Relaxed structures: Cd3HgS3Te

In Cd3HgS3Te, every Cd atom was replaced by Mg or Zn. Each began in the structure of Cd3HgS3Te, and the atoms and the lattice relaxed within its symmetry.

Cd3HgS3Te (Pmm2), relaxed in r2SCAN+SOC (our DFT code):
{"group": "Pmm2", "cell": {"a": 4.296, "b": 4.303, "c": 11.967}, "sites": [["Cd", "1a", 0, 0, 0.0088], ["Cd", "1a", 0, 0, 0.4753], ["Cd", "1d", 0.5, 0.5, 0.2408], ["Hg", "1d", 0.5, 0.5, 0.773], ["S", "1b", 0, 0.5, 0.3582], ["S", "1b", 0, 0.5, 0.8934], ["S", "1c", 0.5, 0, 0.1255], ["Te", "1c", 0.5, 0, 0.625]]}

Cd3HgS3Te (Pmm2), relaxed in LDA (SIESTA):
{"group": "Pmm2", "cell": {"a": 4.228, "b": 4.231, "c": 11.766}, "sites": [["Cd", "1a", 0, 0, 0.5262], ["Cd", "1a", 0, 0, 0.99], ["Cd", "1d", 0.5, 0.5, 0.759], ["Hg", "1d", 0.5, 0.5, 0.2255], ["S", "1b", 0, 0.5, 0.8745], ["S", "1c", 0.5, 0, 0.1056], ["S", "1c", 0.5, 0, 0.6427], ["Te", "1b", 0, 0.5, 0.3765]]}

Mg3HgS3Te (Pmm2), relaxed in PBEsol (our DFT code):
{"group": "Pmm2", "cell": {"a": 4.208, "b": 4.233, "c": 11.393}, "sites": [["Hg", "1d", 0.5, 0.5, 0.7762], ["Mg", "1a", 0, 0, 0.014], ["Mg", "1a", 0, 0, 0.4658], ["Mg", "1d", 0.5, 0.5, 0.2381], ["S", "1b", 0, 0.5, 0.3529], ["S", "1b", 0, 0.5, 0.9049], ["S", "1c", 0.5, 0, 0.128], ["Te", "1c", 0.5, 0, 0.6201]]}

Mg3HgS3Te (Pmm2), relaxed in r2SCAN+SOC (our DFT code):
{"group": "Pmm2", "cell": {"a": 4.216, "b": 4.227, "c": 11.511}, "sites": [["Hg", "1d", 0.5, 0.5, 0.7757], ["Mg", "1a", 0, 0, 0.0142], ["Mg", "1a", 0, 0, 0.4662], ["Mg", "1d", 0.5, 0.5, 0.2384], ["S", "1b", 0, 0.5, 0.3531], ["S", "1b", 0, 0.5, 0.9052], ["S", "1c", 0.5, 0, 0.128], ["Te", "1c", 0.5, 0, 0.6193]]}

Mg3HgS3Te (Pmm2), relaxed in LDA (SIESTA):
{"group": "Pmm2", "cell": {"a": 4.227, "b": 4.259, "c": 11.093}, "sites": [["Hg", "1d", 0.5, 0.5, 0.7785], ["Mg", "1a", 0, 0, 0.0143], ["Mg", "1a", 0, 0, 0.4644], ["Mg", "1d", 0.5, 0.5, 0.2367], ["S", "1b", 0, 0.5, 0.3513], ["S", "1b", 0, 0.5, 0.9067], ["S", "1c", 0.5, 0, 0.1277], ["Te", "1c", 0.5, 0, 0.6203]]}

Zn3HgS3Te (Pmm2), relaxed in PBEsol (our DFT code):
{"group": "Pmm2", "cell": {"a": 3.969, "b": 4.014, "c": 11.343}, "sites": [["Hg", "1d", 0.5, 0.5, 0.2252], ["S", "1b", 0, 0.5, 0.8693], ["S", "1c", 0.5, 0, 0.0882], ["S", "1c", 0.5, 0, 0.6487], ["Te", "1b", 0, 0.5, 0.3944], ["Zn", "1a", 0, 0, 0.5367], ["Zn", "1a", 0, 0, 0.9787], ["Zn", "1d", 0.5, 0.5, 0.7587]]}

Zn3HgS3Te (Pmm2), relaxed in r2SCAN+SOC (our DFT code):
{"group": "Pmm2", "cell": {"a": 3.998, "b": 4.041, "c": 11.395}, "sites": [["Hg", "1d", 0.5, 0.5, 0.2255], ["S", "1b", 0, 0.5, 0.8693], ["S", "1c", 0.5, 0, 0.0882], ["S", "1c", 0.5, 0, 0.6487], ["Te", "1b", 0, 0.5, 0.3939], ["Zn", "1a", 0, 0, 0.5364], ["Zn", "1a", 0, 0, 0.9789], ["Zn", "1d", 0.5, 0.5, 0.7589]]}

Zn3HgS3Te (Pmm2), relaxed in LDA (SIESTA):
{"group": "Pmm2", "cell": {"a": 3.943, "b": 3.999, "c": 11.311}, "sites": [["Hg", "1d", 0.5, 0.5, 0.2235], ["S", "1b", 0, 0.5, 0.8697], ["S", "1c", 0.5, 0, 0.0882], ["S", "1c", 0.5, 0, 0.6498], ["Te", "1b", 0, 0.5, 0.3939], ["Zn", "1a", 0, 0, 0.538], ["Zn", "1a", 0, 0, 0.978], ["Zn", "1d", 0.5, 0.5, 0.7589]]}

Zn3HgS3Te (Pmm2), held on the lattice of Cd3HgS3Te, relaxed in r2SCAN (our DFT code):
{"group": "Pmm2", "cell": {"a": 4.303, "b": 4.307, "c": 11.974}, "sites": [["Hg", "1d", 0.5, 0.5, 0.7725], ["S", "1b", 0, 0.5, 0.3518], ["S", "1b", 0, 0.5, 0.9123], ["S", "1c", 0.5, 0, 0.1314], ["Te", "1c", 0.5, 0, 0.6062], ["Zn", "1a", 0, 0, 0.0209], ["Zn", "1a", 0, 0, 0.4645], ["Zn", "1d", 0.5, 0.5, 0.2405]]}

Zn3HgS3Te (Pmm2), held on the lattice of Cd3HgS3Te, relaxed in PBEsol (our DFT code):
{"group": "Pmm2", "cell": {"a": 4.255, "b": 4.258, "c": 11.915}, "sites": [["Hg", "1d", 0.5, 0.5, 0.2272], ["S", "1b", 0, 0.5, 0.8691], ["S", "1c", 0.5, 0, 0.0893], ["S", "1c", 0.5, 0, 0.6476], ["Te", "1b", 0, 0.5, 0.3929], ["Zn", "1a", 0, 0, 0.5348], ["Zn", "1a", 0, 0, 0.9799], ["Zn", "1d", 0.5, 0.5, 0.7592]]}

Zn3HgS3Te (Pmm2), held on the lattice of Cd3HgS3Te, relaxed in r2SCAN+SOC (our DFT code):
{"group": "Pmm2", "cell": {"a": 4.296, "b": 4.303, "c": 11.963}, "sites": [["Hg", "1d", 0.5, 0.5, 0.7726], ["S", "1b", 0, 0.5, 0.3521], ["S", "1b", 0, 0.5, 0.9112], ["S", "1c", 0.5, 0, 0.131], ["Te", "1c", 0.5, 0, 0.6074], ["Zn", "1a", 0, 0, 0.0202], ["Zn", "1a", 0, 0, 0.465], ["Zn", "1d", 0.5, 0.5, 0.2404]]}

Zn3HgS3Te (Pmm2), held on the lattice of Cd3HgS3Te, relaxed in LDA (SIESTA):
{"group": "Pmm2", "cell": {"a": 4.228, "b": 4.232, "c": 11.767}, "sites": [["Hg", "1d", 0.5, 0.5, 0.2254], ["S", "1b", 0, 0.5, 0.8696], ["S", "1c", 0.5, 0, 0.0901], ["S", "1c", 0.5, 0, 0.6483], ["Te", "1b", 0, 0.5, 0.391], ["Zn", "1a", 0, 0, 0.536], ["Zn", "1a", 0, 0, 0.9799], ["Zn", "1d", 0.5, 0.5, 0.7596]]}
